Relaxed structures: Ti2Pt9Pd

In Ti2Pt9Pd, one Pt atom in 18 (site 2 of 4) was replaced by Ni or Ag. All runs used one cell of 24 atoms, in which the atoms and the lattice relaxed.

Ti2Pt9Pd (P4/mmm), relaxed in r2SCAN:
{"group": "P4/mmm", "cell": {"a": 3.915, "c": 11.813}, "sites": [["Pd", "1a", 0, 0, 0], ["Pt", "1c", 0.5, 0.5, 0], ["Pt", "2e", 0, 0.5, 0.5], ["Pt", "2h", 0.5, 0.5, 0.3366], ["Pt", "4i", 0, 0.5, 0.1735], ["Ti", "2g", 0, 0, 0.3274]]}

Ti2Pt9Pd (P4/mmm), relaxed in PBEsol:
{"group": "P4/mmm", "cell": {"a": 3.893, "c": 11.735}, "sites": [["Pd", "1a", 0, 0, 0], ["Pt", "1c", 0.5, 0.5, 0], ["Pt", "2e", 0, 0.5, 0.5], ["Pt", "2h", 0.5, 0.5, 0.3361], ["Pt", "4i", 0, 0.5, 0.1727], ["Ti", "2g", 0, 0, 0.3278]]}

Ni substituting for Pt (site 2 of 4) in Ti2Pt9Pd (P4/mmm), 1 in 18, relaxed in r2SCAN:
{"group": "Fmmm", "cell": {"a": 7.763, "b": 7.82, "c": 23.597}, "sites": [["Ni", "4b", 0, 0, 0.5], ["Pd", "8c", 0, 0.25, 0.25], ["Pt", "4a", 0, 0, 0], ["Pt", "8d", 0.25, 0, 0.25], ["Pt", "8e", 0.25, 0.25, 0], ["Pt", "8i", 0, 0, 0.1623], ["Pt", "8i", 0, 0, 0.3367], ["Pt", "16j", 0.25, 0.25, 0.1622], ["Pt", "16n", 0.2422, 0, 0.4201], ["Ti", "16m", 0, 0.2493, 0.415]]}

Ni substituting for Pt (site 2 of 4) in Ti2Pt9Pd (P4/mmm), 1 in 18, relaxed in PBEsol:
{"group": "Fmmm", "cell": {"a": 7.726, "b": 7.772, "c": 23.434}, "sites": [["Ni", "4b", 0, 0, 0.5], ["Pd", "8c", 0, 0.25, 0.25], ["Pt", "4a", 0, 0, 0], ["Pt", "8d", 0.25, 0, 0.25], ["Pt", "8e", 0.25, 0.25, 0], ["Pt", "8i", 0, 0, 0.1628], ["Pt", "8i", 0, 0, 0.3365], ["Pt", "16j", 0.25, 0.25, 0.1627], ["Pt", "16n", 0.2434, 0, 0.4197], ["Ti", "16m", 0, 0.2489, 0.4153]]}

Ag substituting for Pt (site 2 of 4) in Ti2Pt9Pd (P4/mmm), 1 in 18, relaxed in r2SCAN:
{"group": "Fmmm", "cell": {"a": 7.836, "b": 7.839, "c": 23.729}, "sites": [["Ag", "4b", 0, 0, 0.5], ["Pd", "8d", 0.25, 0, 0.25], ["Pt", "4a", 0, 0, 0], ["Pt", "8c", 0, 0.25, 0.25], ["Pt", "8e", 0.25, 0.25, 0], ["Pt", "8i", 0, 0, 0.1648], ["Pt", "8i", 0, 0, 0.3375], ["Pt", "16j", 0.25, 0.25, 0.1632], ["Pt", "16m", 0, 0.249, 0.082], ["Ti", "16n", 0.2439, 0, 0.088]]}

Ag substituting for Pt (site 2 of 4) in Ti2Pt9Pd (P4/mmm), 1 in 18, relaxed in PBEsol:
{"group": "Fmmm", "cell": {"a": 7.793, "b": 7.793, "c": 23.556}, "sites": [["Ag", "4a", 0, 0, 0], ["Pd", "8d", 0.25, 0, 0.25], ["Pt", "4b", 0, 0, 0.5], ["Pt", "8c", 0, 0.25, 0.25], ["Pt", "8e", 0.25, 0.25, 0], ["Pt", "8i", 0, 0, 0.163], ["Pt", "8i", 0, 0, 0.3351], ["Pt", "16j", 0.25, 0.25, 0.1636], ["Pt", "16m", 0, 0.249, 0.4177], ["Ti", "16n", 0.2448, 0, 0.4124]]}
